Relaxed structures: GeSb

In GeSb, a fraction x of the Ge atoms was replaced by Sn. Every composition used one cell of 8 atoms with 4 of these sites, and the atoms and the lattice relaxed.

GeSb (P63/mmc), relaxed in PBE (VASP):
{"group": "P6_3/mmc", "cell": {"a": 4.014, "c": 7.146}, "sites": [["Ge", "2a", 0, 0, 0], ["Sb", "2c", "1/3", "2/3", 0.25]]}

SnGeSb2 (P-3m1), relaxed in PBE (VASP):
{"group": "P-3m1", "cell": {"a": 4.132, "c": 7.408}, "sites": [["Ge", "1b", 0, 0, 0.5], ["Sb", "2d", "1/3", "2/3", 0.2694], ["Sn", "1a", 0, 0, 0]]}

SnSb (P63/mmc), relaxed in PBE (VASP):
{"group": "P6_3/mmc", "cell": {"a": 4.273, "c": 7.589}, "sites": [["Sb", "2c", "1/3", "2/3", 0.25], ["Sn", "2a", 0, 0, 0]]}
